Crystal record: HfTaGe (Fmmm)

This crystal was modelled from HfTaGa (Fmmm) by replacing Ga by Ge.

Method
Structure relaxed by r2SCAN in our DFT code. Relaxed separately: the hybrid HSE06 (our DFT code).

Computing times, on virtual CPUs of a shared AMD EPYC server
Method | k-points | One run
r2SCAN (our DFT code) | 10×10×10 | 2 min on 1 CPU
mBEEF (VASP) | 10×10×10 | not given
r2SCAN+SOC (our DFT code) | 10×10×10 | 2.3 min on 2 CPUs
HSE06 (our DFT code) | 8×8×8 | 58 s on 8 CPUs
One run is the wall time to compute the 6-atom cell from scratch, at fixed geometry with those k-points, plus any analysis of its bands, orbitals and charges, which differs between methods.

The plasma energy is the unscreened one, from the bands' slopes on the Fermi surface, which was sampled on a fine grid of its own, and not on the k-mesh. It is not the plasmon's energy, which is shifted by transitions between bands. Among metals that have been measured, Drude fits to optical data mostly come within 10% of such values for simple and noble metals. They are up to about 40% lower for transition metals and their compounds, and lower still for strongly correlated ones. The mean over directions is a root mean square. Spin-orbit coupling can matter with Hf and Ta: in tests on metals with 5d elements, it lowered the plasma energy by 5% typically and 17% at most. The resistivity is only the part that phonons cause in a perfect, ordered crystal, by the Boltzmann equation with harmonic phonons and no thermal expansion. In tests, half of 74 compounds measured 1.1 to 2 times r2SCAN's value, or 1.2 to 2.1 times PBEsol's, in part from their defects. A quarter measured more, carbides often several times as much, and a few about a third less than was computed. Spin-orbit coupling is left out, and can matter with Hf or Ta: in tests with Ta, W, Re, Ir and Pt, leaving it out put the resistivity 4 to 36% low. The mean over directions is the inverse of the mean conductivity, and is near a polycrystal's value. HSE06 tends to make a metal's bands too wide and its moments too large, so a GGA is often nearer to measurement.

Structure
The crystal is orthorhombic (Fmmm). Its primitive cell in JSON:
{"lattice_angstrom": [[0.0, 4.4337, 4.5631], [2.6388, 0.0, 4.5631], [2.6388, 4.4337, 0.0]], "species": ["Ge", "Ge", "Hf", "Hf", "Ta", "Ta"], "fractional": [[0.25, 0.25, 0.25], [0.75, 0.75, 0.75], [0.1605, 0.8395, 0.1605], [0.8395, 0.1605, 0.8395], [0.3474, 0.3474, 0.6526], [0.6526, 0.6526, 0.3474]]}

Stability
At 0 K, r2SCAN finds no imaginary vibration in a supercell of 48 atoms.

Properties
Formation energy (eV/atom): r2SCAN gives −0.533, HSE06 gives −0.577
Volume per atom (Å³): r2SCAN gives 17.80, HSE06 gives 17.82
Resistivity from phonons at 300 K (mean over directions), in μΩ cm: r2SCAN gives 32.2
Drude plasma energy (mean over directions), in eV: r2SCAN gives 4.05

It has no band gap in r2SCAN, and the states at the Fermi level are mainly Ta d and Hf d. It has none in HSE06 either.